Relaxed structures: WMoN2

In WMoN2, every W atom was replaced by V or Nb. Each began in the structure of WMoN2, and the atoms and the lattice relaxed within its symmetry.

WMoN2 (P-6m2), unstable to distortion according to a learned potential, relaxed in PBEsol (VASP):
{"group": "P-6m2", "cell": {"a": 2.832, "c": 11.388}, "sites": [["Mo", "2g", 0, 0, 0.3766], ["N", "1e", "2/3", "1/3", 0], ["N", "1f", "2/3", "1/3", 0.5], ["N", "2h", "1/3", "2/3", 0.2501], ["W", "2g", 0, 0, 0.1265]]}

WMoN2 (P-6m2), unstable to distortion according to a learned potential, relaxed in LAK (VASP):
{"group": "P-6m2", "cell": {"a": 2.864, "c": 11.564}, "sites": [["Mo", "2g", 0, 0, 0.3762], ["N", "1e", "2/3", "1/3", 0], ["N", "1f", "2/3", "1/3", 0.5], ["N", "2h", "1/3", "2/3", 0.2473], ["W", "2g", 0, 0, 0.1259]]}

VMoN2 (P-6m2), relaxed in PBEsol (VASP):
{"group": "P-6m2", "cell": {"a": 2.78, "c": 10.914}, "sites": [["Mo", "2g", 0, 0, 0.3693], ["N", "1e", "2/3", "1/3", 0], ["N", "1f", "2/3", "1/3", 0.5], ["N", "2h", "1/3", "2/3", 0.2364], ["V", "2g", 0, 0, 0.1197]]}

VMoN2 (P-6m2), relaxed in LAK (VASP):
{"group": "P-6m2", "cell": {"a": 2.832, "c": 11.058}, "sites": [["Mo", "2g", 0, 0, 0.369], ["N", "1e", "2/3", "1/3", 0], ["N", "1f", "2/3", "1/3", 0.5], ["N", "2h", "1/3", "2/3", 0.2341], ["V", "2g", 0, 0, 0.1191]]}

NbMoN2 (P-6m2), unstable to distortion according to a learned potential, relaxed in PBEsol (VASP):
{"group": "P-6m2", "cell": {"a": 2.867, "c": 11.451}, "sites": [["Mo", "2g", 0, 0, 0.3777], ["N", "1e", "2/3", "1/3", 0], ["N", "1f", "2/3", "1/3", 0.5], ["N", "2h", "1/3", "2/3", 0.2552], ["Nb", "2g", 0, 0, 0.1275]]}

NbMoN2 (P-6m2), unstable to distortion according to a learned potential, relaxed in LAK (VASP):
{"group": "P-6m2", "cell": {"a": 2.932, "c": 11.674}, "sites": [["Mo", "2g", 0, 0, 0.3786], ["N", "1e", "2/3", "1/3", 0], ["N", "1f", "2/3", "1/3", 0.5], ["N", "2h", "1/3", "2/3", 0.2576], ["Nb", "2g", 0, 0, 0.1282]]}

NbMoN2 (P-6m2), held on the lattice of WMoN2, relaxed in PBEsol (VASP):
{"group": "P-6m2", "cell": {"a": 2.832, "c": 11.388}, "sites": [["Mo", "2g", 0, 0, 0.3776], ["N", "1e", "2/3", "1/3", 0], ["N", "1f", "2/3", "1/3", 0.5], ["N", "2h", "1/3", "2/3", 0.2552], ["Nb", "2g", 0, 0, 0.1274]]}

NbMoN2 (P-6m2), held on the lattice of WMoN2, relaxed in LAK (VASP):
{"group": "P-6m2", "cell": {"a": 2.864, "c": 11.563}, "sites": [["Mo", "2g", 0, 0, 0.3783], ["N", "1e", "2/3", "1/3", 0], ["N", "1f", "2/3", "1/3", 0.5], ["N", "2h", "1/3", "2/3", 0.2576], ["Nb", "2g", 0, 0, 0.128]]}
